Hf2V2CN3 (P4/mmm)

Hf2V2CN3 was derived from Hf2Nb2CN3 (P4/mmm; itself made from NbN by substitution) by replacing Nb by V.

How was it computed?
Our DFT code relaxed the cell in PBEsol, with our DFT code's soft PAW datasets, plane waves to 420 eV, Gaussian smearing of 0.1 eV. That geometry also served for the hybrid HSE06 (our DFT code) and r2SCAN+SOC (VASP).

Computing times, on virtual CPUs of a shared AMD EPYC server
Method | k-points | One run
PBEsol (our DFT code) | 8×8×8 | 61 s on 1 CPU
r2SCAN (our DFT code) | 8×8×8 | 70 s on 1 CPU
r2SCAN+SOC (VASP) | 8×8×8 | not given
r2SCAN-L (VASP) | 8×8×8 | not given
HSE06 (our DFT code) | 7×7×7 | 42 s on 8 CPUs
One run is the wall time to compute the 8-atom cell from scratch, at fixed geometry with those k-points, plus any analysis of its bands, orbitals and charges, which differs between methods.

A machine-learned potential finds that this structure, once disturbed, distorts and gains at least 8 meV per atom. The formation energy's elemental references include diamond-cubic C. HSE06 tends to make a metal's bands too wide and its moments too large, so a GGA is often nearer to measurement. The density of states is a broadened average over interpolated bands, and can be 20% or more from the value at the Fermi level itself. The spins were started parallel, and another order may lie lower.

Where are the atoms?
The crystal is tetragonal (P4/mmm). Its primitive cell in extended XYZ format, in Å:
8
Lattice="4.3289 0 0 0 4.3289 0 0 0 4.374" pbc="T T T"
C 0 0 2.187
N 0 2.164 0
N 2.164 0 0
N 2.164 2.164 2.187
V 2.164 0 2.187
V 0 2.164 2.187
Hf 2.164 2.164 0
Hf 0 0 0

What does the calculation predict?
Property | PBEsol | HSE06 | r2SCAN+SOC
Formation energy (eV/atom) | −1.249 | n/a | n/a
Spin moment per atom (μB) | 0.16 | 0.45 | 0.39
Volume per atom (Å³) | 10.25 | n/a | n/a
Bulk modulus (GPa) | 275 | n/a | n/a
Density of states at E_F (states/eV per atom) | 0.64 | 0.18 | 0.35

It has no band gap in PBEsol, and the states at the Fermi level are mainly V d. It has none in HSE06 either. With 11×11×11 k-points in place of 8×8×8, PBEsol gives a spin moment per atom of 0.12 μB.

What is known of its stability?
At 0 K, PBEsol finds no imaginary vibration at the zone centre, though the machine-learned potential SevenNet-0 finds it unstable, with imaginary vibration at the zone centre (down to 246i cm⁻¹).